Relaxed structures: Sc3ZrSn2N2

One point defect at a time was put into Sc3ZrSn2N2: N vacancy (next to 3 Sc and 3 Zr); Sn vacancy (next to 3 Sc, 6 Sn and 3 Zr). The perfect cell has 32 atoms. Its lattice was held, and the atoms relaxed.

A neutral N vacancy (next to 3 Sc and 3 Zr) in Sc3ZrSn2N2 (P3m1), 32-atom cell, relaxed in r2SCAN:
{"group": "P3m1", "cell": {"a": 6.58, "c": 14.511}, "sites": [["N", "1a", 0, 0, 0.5832], ["N", "3d", 0.0001, 0.5, 0.5834], ["N", "3d", 0.5011, 0.0021, 0.0769], ["Sc", "1b", "1/3", "2/3", 0.5013], ["Sc", "1c", "2/3", "1/3", 0.6643], ["Sc", "1c", "2/3", "1/3", 0.9986], ["Sc", "3d", 0.1664, 0.3328, 0.6644], ["Sc", "3d", 0.174, 0.3481, 0.9975], ["Sc", "3d", 0.3336, 0.1668, 0.5013], ["Sn", "1b", "1/3", "2/3", 0.8296], ["Sn", "1c", "2/3", "1/3", 0.3371], ["Sn", "3d", 0.1669, 0.3337, 0.3345], ["Sn", "3d", 0.3324, 0.1662, 0.8313], ["Zr", "1b", "1/3", "2/3", 0.1667], ["Zr", "3d", 0.3464, 0.1732, 0.1688]]}

A neutral N vacancy (next to 3 Sc and 3 Zr) in Sc3ZrSn2N2 (P3m1), 32-atom cell, relaxed in PBEsol:
{"group": "P3m1", "cell": {"a": 6.522, "c": 14.416}, "sites": [["N", "1b", "1/3", "2/3", 0.5831], ["N", "3d", 0.3316, 0.1658, 0.0776], ["N", "3d", 0.3334, 0.1667, 0.5832], ["Sc", "1a", 0, 0, 0.664], ["Sc", "1a", 0, 0, 0.9988], ["Sc", "1c", "2/3", "1/3", 0.5015], ["Sc", "3d", 0.0005, 0.5002, 0.6641], ["Sc", "3d", "1/6", "1/3", 0.5014], ["Sc", "3d", 0.5072, 0.0143, 0.9977], ["Sn", "1a", 0, 0, 0.3368], ["Sn", "1c", "2/3", "1/3", 0.8297], ["Sn", "3d", 0.1671, 0.3342, 0.8314], ["Sn", "3d", 0.5001, 0.0002, 0.3344], ["Zr", "1c", "2/3", "1/3", 0.1663], ["Zr", "3d", 0.1603, 0.3206, 0.1686]]}

A neutral Sn vacancy (next to 3 Sc, 6 Sn and 3 Zr) in Sc3ZrSn2N2 (P3m1), 32-atom cell, relaxed in r2SCAN:
{"group": "P3m1", "cell": {"a": 6.58, "c": 14.511}, "sites": [["N", "1c", "2/3", "1/3", 0.0825], ["N", "1c", "2/3", "1/3", 0.5805], ["N", "3d", 0.1657, 0.3314, 0.0785], ["N", "3d", 0.1667, 0.3334, 0.5806], ["Sc", "1a", 0, 0, 0.5], ["Sc", "1b", "1/3", "2/3", 0.0006], ["Sc", "1b", "1/3", "2/3", 0.662], ["Sc", "3d", 0.3316, 0.1658, 0.6633], ["Sc", "3d", 0.3331, 0.1666, 0.001], ["Sc", "3d", 0.5019, 0.0038, 0.5008], ["Sn", "1a", 0, 0, 0.8316], ["Sn", "3d", 0.3354, 0.1677, 0.3338], ["Sn", "3d", 0.5001, 0.0003, 0.8312], ["Zr", "1a", 0, 0, 0.1688], ["Zr", "3d", 0.0074, 0.5037, 0.1685]]}

A neutral Sn vacancy (next to 3 Sc, 6 Sn and 3 Zr) in Sc3ZrSn2N2 (P3m1), 32-atom cell, relaxed in PBEsol:
{"group": "P3m1", "cell": {"a": 6.522, "c": 14.416}, "sites": [["N", "1c", "2/3", "1/3", 0.0839], ["N", "1c", "2/3", "1/3", 0.5803], ["N", "3d", 0.1658, 0.3317, 0.0798], ["N", "3d", 0.1671, 0.3342, 0.5803], ["Sc", "1a", 0, 0, 0.5], ["Sc", "1b", "1/3", "2/3", 0.0013], ["Sc", "1b", "1/3", "2/3", 0.6617], ["Sc", "3d", 0.3319, 0.166, 0.6626], ["Sc", "3d", 0.3333, 0.1667, 0.0015], ["Sc", "3d", 0.5019, 0.0037, 0.5003], ["Sn", "1a", 0, 0, 0.8317], ["Sn", "3d", 0.3342, 0.1671, 0.3336], ["Sn", "3d", 0.5, 0.0001, 0.8313], ["Zr", "1a", 0, 0, 0.168], ["Zr", "3d", 0.0055, 0.5028, 0.1679]]}
